Cs2BiSbS4 (R3m)

This crystal was modelled from CsBiSe2 (R3m) by replacing Se by S, then making a 1 + 1 superlattice of Bi and Sb (0001) planes (on the ordered crystal's own axes).

We optimised the atoms and lattice with plane-wave HSE06 in our DFT code, keeping the symmetry. For comparison we relaxed it with r2SCAN (our DFT code).

Computing times, on virtual CPUs of a shared AMD EPYC server
Method | k-points | One run
HSE06 (our DFT code) | 7×7×7 | 51 s on 8 CPUs
HSE06 (VASP) | 4×4×4 | not given
r2SCAN (our DFT code) | 7×7×7 | 85 s on 1 CPU
r2SCAN+rVV10 (VASP) | 7×7×7 | not given
MN15-L (VASP) | 7×7×7 | not given
RS-DDH (VASP) | 4×4×4 | not given
RPA@r2SCAN (VASP) | n/a | not given
One run is the wall time to compute the 8-atom cell from scratch, at fixed geometry with those k-points, plus any analysis of its bands, orbitals and charges, which differs between methods. One run of RS-DDH (VASP) leaves out the run for its permittivity. Semilocal runs correct the energies, forces and stresses of HSE06 (VASP) for a coarse k-mesh, and a single run's time leaves them out. The RPA's time for a cell covers about twenty starts of its program, on the primitive cell and several k-meshes, which count as one run.

A machine-learned potential finds that this structure, once disturbed, distorts and gains at least 14 meV per atom. Spin-orbit coupling is left out of the properties listed below, though the crystal holds Bi and Sb. The formation energy's elemental references include the S8 molecule. A review of the runs doubts the band gap from RS-DDH (VASP), as the k-mesh, or the interpolation on it, may be too coarse.

The crystal is trigonal (R3m). Its primitive cell in extended XYZ format, in Å:
8
Lattice="2.0633 -3.5737 0 -4.1266 0 0 2.0633 -1.1912 -16.2097" pbc="T T T"
S 2.063 -3.574 -10.647
S -2.063 -1.191 -2.457
S 0 -2.382 -13.594
S 2.063 -3.574 -5.569
Cs 0 -2.382 -8.144
Cs -2.063 -1.191 -16.174
Sb -2.063 -1.191 -12.121
Bi 0 -2.382 -4.014

Band gap (eV): HSE06 gives 1.15, r2SCAN gives 0.87
Formation energy (eV/atom): HSE06 gives −0.711, r2SCAN gives −0.833
Volume per atom (Å³): HSE06 gives 29.88, r2SCAN gives 30.08
Harmonic-mean electron mass (m_e): HSE06 gives 0.264, r2SCAN gives 0.273

In HSE06 the gap is indirect; the conduction edge is mainly Sb p. The hybrid RS-DDH in the program VASP disagrees on the band gap, giving 1.53 eV. All-electron PBEsol in the program FLEUR disagrees on the band gap, giving 0.57 eV.

At 0 K, the machine-learned potential PET-OMAD-S finds it unstable, with imaginary vibration in a supercell of 32 atoms (down to 60i cm⁻¹). The RPA's numerical error is about 5 meV per atom in a crystal with a clear gap and 15 in one without, or at times three times that, so it doesn't resolve smaller differences. In RPA@r2SCAN (VASP), at the HSE06 geometry, this crystal's formation energy from the elements is −0.884 eV/atom.